Relaxed structures: Zr4Nb2C3N3

One point defect at a time was put into Zr4Nb2C3N3: C vacancy (site 2 of 2); C-on-N antisite (site 1 of 2); Nb vacancy. The perfect cell has 36 atoms. Its lattice was held, and the atoms relaxed.

A neutral C vacancy (site 2 of 2) in Zr4Nb2C3N3 (C2/m), 36-atom cell, relaxed in r2SCAN:
35
Lattice="-0.9291 -4.8464 -5.2908 -0.9291 4.8464 -5.2908 7.5274 0 -5.3075" pbc="T T T"
Nb 3.939 -0.013 -14.555
C 4.742 -1.59 -13.231
C 4.721 1.578 -13.235
Nb 5.514 -0.004 -11.868
N 0.95 -1.608 -10.584
C -1.847 -0.004 -10.577
C 3.779 0.012 -10.593
Zr 1.982 -3.231 -9.309
Zr -0.932 -1.56 -9.278
Nb 2.045 -0.004 -9.318
Zr 4.742 1.629 -9.252
Zr 1.897 3.227 -9.254
Zr 4.743 -1.59 -9.232
Zr -0.896 1.616 -9.244
C 2.817 -1.59 -7.954
C 2.838 1.578 -7.95
N 0.016 -0.012 -7.939
N 5.652 0.008 -7.935
Zr 3.746 3.257 -6.662
Zr 3.746 -3.218 -6.643
Zr 0.964 -1.56 -6.6
Zr 6.591 -1.619 -6.64
Nb 3.62 -0.013 -6.631
Zr 0.927 1.616 -6.634
Zr 6.506 1.615 -6.585
Nb 0.89 4.761 -6.501
N 1.884 -3.234 -5.317
N -0.919 -1.608 -5.294
N 4.709 -1.595 -5.302
C 1.879 -0.004 -5.3
N -0.924 1.612 -5.27
N 4.709 1.599 -5.302
Nb 0.071 -0.085 -4.086
N 3.766 0.008 -2.669
C 0.945 -1.546 -2.648

A neutral C vacancy (site 2 of 2) in Zr4Nb2C3N3 (C2/m), 36-atom cell, relaxed in PBEsol:
35
Lattice="-0.9215 -4.8113 -5.2501 -0.9215 4.8113 -5.2501 7.4599 0 -5.2656" pbc="T T T"
Nb 3.875 -0.012 -14.441
C 4.698 -1.572 -13.129
C 4.679 1.561 -13.132
Nb 5.489 -0.002 -11.78
N 0.941 -1.596 -10.498
C -1.83 -0.006 -10.496
C 3.745 0.012 -10.51
Zr 1.961 -3.207 -9.241
Zr -0.926 -1.552 -9.206
Zr 4.7 -1.581 -9.165
Nb 2 -0.002 -9.241
Zr -0.889 1.604 -9.177
Zr 4.699 1.616 -9.182
Zr 1.879 3.206 -9.185
C 2.791 -1.572 -7.892
N 0.015 -0.01 -7.878
N 5.604 0.009 -7.874
C 2.811 1.561 -7.889
Zr 3.712 -3.195 -6.589
Zr 6.532 -1.605 -6.586
Nb 3.614 -0.012 -6.58
Zr 0.918 1.604 -6.578
Zr 3.71 3.23 -6.606
Zr 0.955 -1.552 -6.549
Zr 6.45 1.605 -6.53
Nb 0.909 4.725 -6.455
N 1.868 -3.214 -5.275
N -0.912 -1.596 -5.257
N 4.666 -1.578 -5.26
C 1.859 -0.006 -5.259
N 4.666 1.584 -5.26
N -0.917 1.597 -5.23
Nb 0.042 -0.086 -4.051
C 0.936 -1.528 -2.628
N 3.728 0.009 -2.647

A neutral C-on-N antisite (site 1 of 2) in Zr4Nb2C3N3 (C2/m), 36-atom cell, relaxed in r2SCAN:
{"group": "C2/m", "cell": {"a": 10.744, "b": 9.693, "c": 9.21, "beta": 115.23}, "sites": [["C", "2b", 0, 0.5, 0], ["C", "2d", 0, 0.5, 0.5], ["C", "4h", 0, 0.1605, 0.5], ["C", "4i", 0.1656, 0, 0.3328], ["C", "8j", 0.1676, 0.3368, 0.834], ["N", "4g", 0, 0.1658, 0], ["N", "4i", 0.167, 0, 0.8339], ["N", "8j", 0.1661, 0.3352, 0.3323], ["Nb", "4i", 0.0073, 0.5, 0.7607], ["Nb", "4i", 0.1613, 0, 0.5645], ["Nb", "4i", 0.1742, 0, 0.1028], ["Zr", "8j", 0.0029, 0.1676, 0.7523], ["Zr", "8j", 0.1645, 0.3331, 0.5811], ["Zr", "8j", 0.1689, 0.3335, 0.0853]]}

A neutral C-on-N antisite (site 1 of 2) in Zr4Nb2C3N3 (C2/m), 36-atom cell, relaxed in PBEsol:
{"group": "C2/m", "cell": {"a": 10.661, "b": 9.623, "c": 9.131, "beta": 115.26}, "sites": [["C", "2b", 0, 0.5, 0], ["C", "2d", 0, 0.5, 0.5], ["C", "4h", 0, 0.1606, 0.5], ["C", "4i", 0.1657, 0, 0.3328], ["C", "8j", 0.1676, 0.3373, 0.8338], ["N", "4g", 0, 0.165, 0], ["N", "4i", 0.1669, 0, 0.8338], ["N", "8j", 0.166, 0.3358, 0.3324], ["Nb", "4i", 0.0059, 0.5, 0.7583], ["Nb", "4i", 0.1621, 0, 0.5673], ["Nb", "4i", 0.1727, 0, 0.0998], ["Zr", "8j", 0.0028, 0.1675, 0.7523], ["Zr", "8j", 0.1649, 0.3327, 0.5813], ["Zr", "8j", 0.1686, 0.3335, 0.0851]]}

A neutral Nb vacancy in Zr4Nb2C3N3 (C2/m), 36-atom cell, relaxed in r2SCAN:
35
Lattice="-0.9291 -4.8464 -5.2908 -0.9291 4.8464 -5.2908 7.5274 0 -5.3075" pbc="T T T"
C 5.669 0 -15.886
Nb 3.939 0 -14.535
Zr 5.637 -3.199 -11.938
Zr 5.637 3.199 -11.938
N 3.788 -3.223 -10.604
N 0.956 -1.604 -10.587
N 0.956 1.604 -10.587
N 3.788 3.223 -10.604
C 3.618 0 -10.502
Zr 4.787 -1.571 -9.361
Zr 4.787 1.571 -9.361
Zr 1.922 -3.208 -9.255
Zr 1.922 3.208 -9.255
Zr -0.904 -1.59 -9.195
Nb 2.004 0 -9.212
Zr -0.904 1.59 -9.195
C 5.587 -3.214 -8.025
N 0.159 0 -8
N 5.662 0 -7.977
C 5.587 3.214 -8.025
C 2.84 -1.575 -7.941
C 2.84 1.575 -7.941
Zr 3.791 -3.238 -6.673
Zr 3.791 3.238 -6.673
Zr 0.88 -1.61 -6.597
Nb 3.614 0 -6.611
Zr 0.88 1.61 -6.597
C 1.896 0 -5.291
N -0.877 -1.695 -5.226
N -0.877 1.695 -5.226
Nb 0.135 0 -3.985
N 3.778 0 -2.67
C 0.945 -1.579 -2.632
C 0.945 1.579 -2.632
Nb 1.723 0 -1.298

A neutral Nb vacancy in Zr4Nb2C3N3 (C2/m), 36-atom cell, relaxed in PBEsol:
35
Lattice="-0.9215 -4.8113 -5.2501 -0.9215 4.8113 -5.2501 7.4599 0 -5.2656" pbc="T T T"
Nb 3.879 0 -14.43
Zr 5.588 -3.176 -11.839
Zr 5.588 3.176 -11.839
N 0.947 -1.584 -10.506
C -1.843 0 -10.497
N 0.947 1.584 -10.506
C 3.603 0 -10.432
Zr 4.733 -1.562 -9.279
Zr 4.733 1.562 -9.279
Zr 1.903 -3.19 -9.185
Nb 1.968 0 -9.16
Zr 1.903 3.19 -9.185
Zr -0.897 -1.576 -9.127
Zr -0.897 1.576 -9.127
C 5.543 -3.2 -7.954
C 5.543 3.2 -7.954
C 2.815 -1.558 -7.882
N 0.15 0 -7.932
N 5.609 0 -7.906
C 2.815 1.558 -7.882
Zr 3.754 -3.215 -6.616
Nb 3.609 0 -6.56
Zr 3.754 3.215 -6.616
Zr 0.88 -1.596 -6.55
Zr 0.88 1.596 -6.55
N 4.671 -1.601 -5.27
C 1.877 0 -5.251
N 4.671 1.601 -5.27
N -0.867 -1.665 -5.187
N -0.867 1.665 -5.187
Nb 0.106 0 -3.964
C 0.937 -1.56 -2.615
N 3.737 0 -2.647
C 0.937 1.56 -2.615
Nb 1.732 0 -1.285
